Relaxed structures: Sc2O2S

In Sc2O2S, every Sc atom was replaced by Lu or Bi. Each began in the structure of Sc2O2S, and the atoms and the lattice relaxed within its symmetry.

Sc2O2S (P-3m1), relaxed in r2SCAN (our DFT code):
{"group": "P-3m1", "cell": {"a": 3.532, "c": 6.257}, "sites": [["O", "2d", "1/3", "2/3", 0.6294], ["S", "1a", 0, 0, 0], ["Sc", "2d", "1/3", "2/3", 0.2866]]}

Sc2O2S (P-3m1), relaxed in PBEsol (our DFT code):
{"group": "P-3m1", "cell": {"a": 3.506, "c": 6.21}, "sites": [["O", "2d", "1/3", "2/3", 0.6301], ["S", "1a", 0, 0, 0], ["Sc", "2d", "1/3", "2/3", 0.286]]}

Sc2O2S (P-3m1), relaxed in TM (VASP):
{"group": "P-3m1", "cell": {"a": 3.539, "c": 6.263}, "sites": [["O", "2d", "1/3", "2/3", 0.6302], ["S", "1a", 0, 0, 0], ["Sc", "2d", "1/3", "2/3", 0.2845]]}

Lu2O2S (P-3m1), relaxed in r2SCAN (our DFT code):
{"group": "P-3m1", "cell": {"a": 3.7, "c": 6.479}, "sites": [["Lu", "2d", "1/3", "2/3", 0.283], ["O", "2d", "1/3", "2/3", 0.6293], ["S", "1a", 0, 0, 0]]}

Lu2O2S (P-3m1), relaxed in PBEsol (our DFT code):
{"group": "P-3m1", "cell": {"a": 3.677, "c": 6.429}, "sites": [["Lu", "2d", "1/3", "2/3", 0.2821], ["O", "2d", "1/3", "2/3", 0.6299], ["S", "1a", 0, 0, 0]]}

Bi2O2S (P-3m1), relaxed in r2SCAN (our DFT code):
{"group": "P-3m1", "cell": {"a": 3.963, "c": 6.795}, "sites": [["Bi", "2d", "1/3", "2/3", 0.2788], ["O", "2d", "1/3", "2/3", 0.6205], ["S", "1a", 0, 0, 0]]}

Bi2O2S (P-3m1), relaxed in TM (VASP):
{"group": "P-3m1", "cell": {"a": 3.953, "c": 6.801}, "sites": [["Bi", "2d", "1/3", "2/3", 0.277], ["O", "2d", "1/3", "2/3", 0.6219], ["S", "1a", 0, 0, 0]]}

Lu2O2S (P-3m1), held on the lattice of Sc2O2S, relaxed in r2SCAN (our DFT code):
{"group": "P-3m1", "cell": {"a": 3.532, "c": 6.257}, "sites": [["Lu", "2d", "1/3", "2/3", 0.2776], ["O", "2d", "1/3", "2/3", 0.6297], ["S", "1a", 0, 0, 0]]}

Lu2O2S (P-3m1), held on the lattice of Sc2O2S, relaxed in PBEsol (our DFT code):
{"group": "P-3m1", "cell": {"a": 3.506, "c": 6.21}, "sites": [["Lu", "2d", "1/3", "2/3", 0.2765], ["O", "2d", "1/3", "2/3", 0.6298], ["S", "1a", 0, 0, 0]]}

Lu2O2S (P-3m1), held on the lattice of Sc2O2S, relaxed in TM (VASP):
{"group": "P-3m1", "cell": {"a": 3.539, "c": 6.262}, "sites": [["Lu", "2d", "1/3", "2/3", 0.2776], ["O", "2d", "1/3", "2/3", 0.6297], ["S", "1a", 0, 0, 0]]}
